Relaxed structures: Mn2ZrWO8

Films of Mn2ZrWO8 were cut with (010) or (100) faces. Each has the bulk's composition, and bare surfaces. Indices refer to the conventional cell of the ordered crystal (Cmmm). The in-plane lattice was held at the bulk's, and all atoms relaxed.

Mn2ZrWO8 (Cmmm), spin-polarized, not the ground state, relaxed in r2SCAN:
{"group": "Cmmm", "cell": {"a": 6.517, "b": 7.016, "c": 6.031}, "sites": [["Mn", "4k", 0, 0, 0.2496], ["O", "4g", 0.1834, 0, 0], ["O", "4h", 0.1966, 0, 0.5], ["O", "8n", 0, 0.315, 0.2705], ["W", "2c", 0, 0.5, 0.5], ["Zr", "2b", 0, 0.5, 0]]}

The (010) surface of Mn2ZrWO8 (Cmmm), 10.5 Å film, spin-polarized, not the ground state, relaxed in r2SCAN:
36
Lattice="6.0313 0 0 0 6.5176 0 0 0 22.5853" pbc="T T F"
O 1.603 0 6.534
O 4.429 0 6.534
W 3.016 0 7.665
O 3.016 2.018 7.704
O 3.016 4.499 7.704
O 0 2.078 7.771
O 0 4.439 7.771
Zr 0 0 7.909
Mn 1.505 3.259 7.874
Mn 4.526 3.259 7.874
O 1.661 0 9.107
O 4.37 0 9.107
O 1.628 3.259 9.991
O 4.403 3.259 9.991
Mn 1.513 0 11.293
Mn 4.518 0 11.293
O 0 1.202 11.293
O 3.016 1.305 11.293
Zr 0 3.259 11.293
W 3.016 3.259 11.293
O 3.016 5.212 11.293
O 0 5.315 11.293
O 1.628 3.259 12.595
O 4.403 3.259 12.595
O 1.661 0 13.479
O 4.37 0 13.479
Zr 0 0 14.676
Mn 1.505 3.259 14.711
Mn 4.526 3.259 14.711
O 0 2.078 14.814
O 0 4.439 14.814
W 3.016 0 14.92
O 3.016 2.018 14.881
O 3.016 4.499 14.881
O 1.603 0 16.051
O 4.429 0 16.051

The (100) surface of Mn2ZrWO8 (Cmmm), 9.7 Å film, spin-polarized, not the ground state, relaxed in r2SCAN:
36
Lattice="6.0313 0 0 0 7.0139 0 0 0 22.04" pbc="T T F"
O 0 3.507 6.566
O 3.016 3.507 6.606
O 1.659 1.26 7.456
O 4.372 1.26 7.456
O 1.659 5.754 7.456
O 4.372 5.754 7.456
Mn 1.509 3.507 7.637
Mn 4.523 3.507 7.637
Zr 0 0 7.723
W 3.016 0 7.86
O 0 3.507 8.932
O 3.016 3.507 9.066
O 0 0 9.6
O 3.016 0 9.623
Mn 1.463 0 11.02
Mn 4.569 0 11.02
O 1.626 2.186 11.02
O 4.405 2.186 11.02
Zr 0 3.507 11.02
W 3.016 3.507 11.02
O 1.626 4.827 11.02
O 4.405 4.827 11.02
O 0 0 12.44
O 3.016 0 12.417
O 3.016 3.507 12.974
O 0 3.507 13.108
W 3.016 0 14.18
Zr 0 0 14.317
Mn 1.509 3.507 14.403
Mn 4.523 3.507 14.403
O 1.659 1.26 14.584
O 4.372 1.26 14.584
O 1.659 5.754 14.584
O 4.372 5.754 14.584
O 3.016 3.507 15.434
O 0 3.507 15.474

The (100) surface of Mn2ZrWO8 (Cmmm), 9.7 Å film, spin-polarized, not the ground state, relaxed in PBEsol:
36
Lattice="5.9936 0 0 0 6.972 0 0 0 22.04" pbc="T T F"
O 0 3.486 6.582
O 2.997 3.486 6.616
O 1.639 1.272 7.488
O 4.355 1.272 7.488
O 1.639 5.7 7.488
O 4.355 5.7 7.488
Mn 1.498 3.486 7.648
Mn 4.495 3.486 7.648
Zr 0 0 7.757
W 2.997 0 7.89
O 0 3.486 8.942
O 2.997 3.486 9.069
O 0 0 9.649
O 2.997 0 9.667
Mn 1.456 0 11.02
Mn 4.538 0 11.02
O 1.609 2.154 11.02
O 4.384 2.154 11.02
Zr 0 3.486 11.02
W 2.997 3.486 11.02
O 1.609 4.818 11.02
O 4.384 4.818 11.02
O 0 0 12.391
O 2.997 0 12.373
O 2.997 3.486 12.971
O 0 3.486 13.098
W 2.997 0 14.15
Zr 0 0 14.283
Mn 1.498 3.486 14.392
Mn 4.495 3.486 14.392
O 1.639 1.272 14.552
O 4.355 1.272 14.552
O 1.639 5.7 14.552
O 4.355 5.7 14.552
O 2.997 3.486 15.424
O 0 3.486 15.458

The (100) surface of Mn2ZrWO8 (Cmmm), 9.7 Å film, spin-polarized, not the ground state, relaxed in r2SCAN+rVV10:
36
Lattice="6.0263 0 0 0 6.9594 0 0 0 22.04" pbc="T T F"
O 0 3.48 6.568
O 3.013 3.48 6.603
O 1.657 1.263 7.472
O 4.369 1.263 7.472
O 1.657 5.696 7.472
O 4.369 5.696 7.472
Mn 1.51 3.48 7.643
Mn 4.517 3.48 7.643
Zr 0 0 7.729
W 3.013 0 7.874
O 0 3.48 8.935
O 3.013 3.48 9.07
O 0 0 9.604
O 3.013 0 9.633
Mn 1.46 0 11.02
Mn 4.566 0 11.02
O 1.624 2.159 11.02
O 4.403 2.159 11.02
Zr 0 3.48 11.02
W 3.013 3.48 11.02
O 1.624 4.8 11.02
O 4.403 4.8 11.02
O 0 0 12.436
O 3.013 0 12.407
O 3.013 3.48 12.97
O 0 3.48 13.105
W 3.013 0 14.166
Zr 0 0 14.311
Mn 1.51 3.48 14.397
Mn 4.517 3.48 14.397
O 1.657 1.263 14.567
O 4.369 1.263 14.567
O 1.657 5.696 14.567
O 4.369 5.696 14.567
O 3.013 3.48 15.436
O 0 3.48 15.472
